Relaxed structures: HgGeBi2

In HgGeBi2, every Hg atom was replaced by Cu or Cd. Each began in the structure of HgGeBi2, and the atoms and the lattice relaxed within its symmetry.

CuGeBi2 (I-42d), relaxed in PBEsol (VASP):
{"group": "I-42d", "cell": {"a": 6.214, "c": 12.081}, "sites": [["Bi", "8d", 0.2266, 0.75, 0.125], ["Cu", "4a", 0, 0, 0], ["Ge", "4b", 0, 0, 0.5]]}

CdGeBi2 (I-42d), relaxed in r2SCAN (VASP):
{"group": "I-42d", "cell": {"a": 6.624, "c": 12.702}, "sites": [["Bi", "8d", 0.232, 0.75, 0.625], ["Cd", "4a", 0, 0, 0], ["Ge", "4b", 0, 0, 0.5]]}

CdGeBi2 (I-42d), relaxed in PBEsol (VASP):
{"group": "I-42d", "cell": {"a": 6.578, "c": 12.65}, "sites": [["Bi", "8d", 0.234, 0.75, 0.625], ["Cd", "4a", 0, 0, 0], ["Ge", "4b", 0, 0, 0.5]]}

CdGeBi2 (I-42d), held on the lattice of HgGeBi2, relaxed in r2SCAN (VASP):
{"group": "I-42d", "cell": {"a": 6.638, "c": 12.741}, "sites": [["Bi", "8d", 0.2319, 0.75, 0.625], ["Cd", "4a", 0, 0, 0], ["Ge", "4b", 0, 0, 0.5]]}

CdGeBi2 (I-42d), held on the lattice of HgGeBi2, relaxed in PBEsol (VASP):
{"group": "I-42d", "cell": {"a": 6.586, "c": 12.702}, "sites": [["Bi", "8d", 0.234, 0.75, 0.625], ["Cd", "4a", 0, 0, 0], ["Ge", "4b", 0, 0, 0.5]]}
